K7NaO4 (Imm2)

K7NaO4 was modelled from Li2O (Pnnm) by replacing Li by K, then replacing 12.5% of the K by Na in an ordered pattern.

The geometry is from HSE06 (VASP, 520 eV cutoff) under symmetry constraints. Values from r2SCAN (VASP) and the machine-learned potential MACE-MPA-0 follow a separate relaxation.

Computing times, on virtual CPUs of a shared AMD EPYC server
Method | k-points | One run
HSE06 (VASP) | 3×3×3 | 23 min on 16 CPUs
r2SCAN (VASP) | 4×4×4 | 3.3 min on 4 CPUs
r2SCAN+D3(BJ) (VASP) | 4×4×4 | 7 min on 2 CPUs
LMBJ (VASP) | 4×4×4 | 12 min on 2 CPUs
PBE0 (VASP) | 3×3×3 | 18 min on 16 CPUs
MACE-MPA-0 | n/a | under 1 s on 1 CPU
One run is the wall time to compute the 12-atom cell from scratch, at fixed geometry with those k-points, plus any analysis of its bands, orbitals and charges, which differs between methods. Semilocal runs correct the energies, forces and stresses of HSE06 (VASP) and PBE0 (VASP) for a coarse k-mesh, and a single run's time leaves them out.

The HSE06 k-mesh is coarse, which can put its gap about 0.05 eV off.

Property | HSE06 | r2SCAN | MACE-MPA-0
Band gap (eV) | 1.89 | 1.06 | n/a
Formation energy (eV/atom) | −0.969 | −1.135 | −1.102
Volume per atom (Å³) | 24.58 | 24.25 | 25.43
Bulk modulus (GPa) | n/a | n/a | 22
Harmonic-mean electron mass (m_e) | n/a | 0.415 | n/a

LMBJ in the program VASP disagrees on the band gap, giving 4.90 eV. PBE0 typically makes a semiconductor's gap 0.5 eV too wide. The hybrid PBE0 in the program VASP disagrees on the band gap, giving 2.59 eV.

At 0 K, MACE-MPA-0 finds no imaginary vibration at the zone centre. Its HSE06 energy of mixing from K2O and Na2O in the P42/mnm structure is +13 meV/atom.

The crystal is orthorhombic (Imm2). Its primitive cell in POSCAR format:
K7NaO4
1.0
5.9886 -0.1378 4.1152
-0.1378 5.9886 4.1152
-5.9886 0.1378 4.1152
Na K O
1 7 4
Direct
0 0.3127 0.6873
0.5 0.3026 0.1974
0 0.6898 0.3102
0.5 0.68 0.82
0.5589 0.1991 0.739
0.0619 0.1991 0.242
0.9381 0.8199 0.739
0.4411 0.8199 0.242
0 0.0235 0.9765
0.5 0.9896 0.5104
0.237 0.4819 0.7551
0.763 0.4819 0.2811